Relaxed structures: Zr3Ge3N8

Biaxial strain was applied to Zr3Ge3N8 in the (0001) plane. Positive strain is tensile. Indices refer to the conventional cell of the ordered crystal (R3). The atoms and the rest of the lattice relaxed, so that the only stress is the imposed one.

Zr3Ge3N8 (R3), -2% biaxial strain in the (0001) plane, relaxed in r2SCAN (VASP):
{"group": "R3", "cell": {"a": 9.313, "c": 6.939}, "sites": [["Ge", "9b", 0.0669, 0.8453, 0.1091], ["N", "3a", 0, 0, 0.0608], ["N", "3a", 0, 0, 0.4742], ["N", "9b", 0.0255, 0.5784, 0.5267], ["N", "9b", 0.1339, 0.3517, 0.2899], ["Zr", "9b", 0.0961, 0.5513, 0.2292]]}

Zr3Ge3N8 (R3), -2% biaxial strain in the (0001) plane, relaxed in PBEsol (VASP):
{"group": "R3", "cell": {"a": 9.223, "c": 6.902}, "sites": [["Ge", "9b", 0.0719, 0.8495, 0.1103], ["N", "3a", 0, 0, 0.0517], ["N", "3a", 0, 0, 0.4616], ["N", "9b", 0.0218, 0.575, 0.5281], ["N", "9b", 0.1382, 0.358, 0.2946], ["Zr", "9b", 0.0966, 0.5577, 0.2293]]}

Zr3Ge3N8 (R3), -1% biaxial strain in the (0001) plane, relaxed in r2SCAN (VASP):
{"group": "R3", "cell": {"a": 9.408, "c": 6.903}, "sites": [["Ge", "9b", 0.065, 0.8441, 0.1084], ["N", "3a", 0, 0, 0.0624], ["N", "3a", 0, 0, 0.4812], ["N", "9b", 0.026, 0.5796, 0.5255], ["N", "9b", 0.132, 0.3493, 0.2885], ["Zr", "9b", 0.0967, 0.5486, 0.2298]]}

Zr3Ge3N8 (R3), -1% biaxial strain in the (0001) plane, relaxed in PBEsol (VASP):
{"group": "R3", "cell": {"a": 9.317, "c": 6.867}, "sites": [["Ge", "9b", 0.07, 0.8483, 0.11], ["N", "3a", 0, 0, 0.0531], ["N", "3a", 0, 0, 0.4665], ["N", "9b", 0.0221, 0.5762, 0.5272], ["N", "9b", 0.1375, 0.3567, 0.2934], ["Zr", "9b", 0.0974, 0.5562, 0.2295]]}

Zr3Ge3N8 (R3), +1% biaxial strain in the (0001) plane, relaxed in r2SCAN (VASP):
{"group": "R3", "cell": {"a": 9.598, "c": 6.844}, "sites": [["Ge", "9b", 0.059, 0.84, 0.1062], ["N", "3a", 0, 0, 0.0673], ["N", "3a", 0, 0, 0.5012], ["N", "9b", 0.0283, 0.5816, 0.5212], ["N", "9b", 0.1255, 0.3402, 0.2843], ["Zr", "9b", 0.0979, 0.538, 0.232]]}

Zr3Ge3N8 (R3), +1% biaxial strain in the (0001) plane, relaxed in PBEsol (VASP):
{"group": "R3", "cell": {"a": 9.506, "c": 6.811}, "sites": [["Ge", "9b", 0.0651, 0.8446, 0.1087], ["N", "3a", 0, 0, 0.0583], ["N", "3a", 0, 0, 0.4806], ["N", "9b", 0.0243, 0.579, 0.5244], ["N", "9b", 0.1337, 0.3513, 0.29], ["Zr", "9b", 0.0985, 0.5497, 0.2305]]}

Zr3Ge3N8 (R3), +2% biaxial strain in the (0001) plane, relaxed in r2SCAN (VASP):
{"group": "R3", "cell": {"a": 9.693, "c": 6.803}, "sites": [["Ge", "9b", 0.0561, 0.8382, 0.1046], ["N", "3a", 0, 0, 0.068], ["N", "3a", 0, 0, 0.5113], ["N", "9b", 0.0281, 0.5796, 0.5187], ["N", "9b", 0.124, 0.3359, 0.2831], ["Zr", "9b", 0.0991, 0.5323, 0.2338]]}

Zr3Ge3N8 (R3), +2% biaxial strain in the (0001) plane, relaxed in PBEsol (VASP):
{"group": "R3", "cell": {"a": 9.6, "c": 6.794}, "sites": [["Ge", "9b", 0.0609, 0.8416, 0.1074], ["N", "3a", 0, 0, 0.0625], ["N", "3a", 0, 0, 0.4926], ["N", "9b", 0.0266, 0.5806, 0.5218], ["N", "9b", 0.129, 0.345, 0.2872], ["Zr", "9b", 0.0989, 0.5422, 0.2319]]}

Zr3Ge3N8 (R3), +2% biaxial strain in the (0001) plane, other dimensions held, relaxed in r2SCAN (VASP):
{"group": "R3", "cell": {"a": 9.693, "c": 6.875}, "sites": [["Ge", "9b", 0.0557, 0.8374, 0.1044], ["N", "3a", 0, 0, 0.0714], ["N", "3a", 0, 0, 0.5142], ["N", "9b", 0.0303, 0.5822, 0.5183], ["N", "9b", 0.1221, 0.3343, 0.2822], ["Zr", "9b", 0.0985, 0.5314, 0.2332]]}

Zr3Ge3N8 (R3), +2% biaxial strain in the (0001) plane, other dimensions held, relaxed in PBEsol (VASP):
{"group": "R3", "cell": {"a": 9.6, "c": 6.834}, "sites": [["Ge", "9b", 0.0601, 0.8407, 0.1071], ["N", "3a", 0, 0, 0.0655], ["N", "3a", 0, 0, 0.4957], ["N", "9b", 0.0283, 0.5823, 0.5211], ["N", "9b", 0.1273, 0.3431, 0.2863], ["Zr", "9b", 0.0985, 0.5405, 0.2318]]}
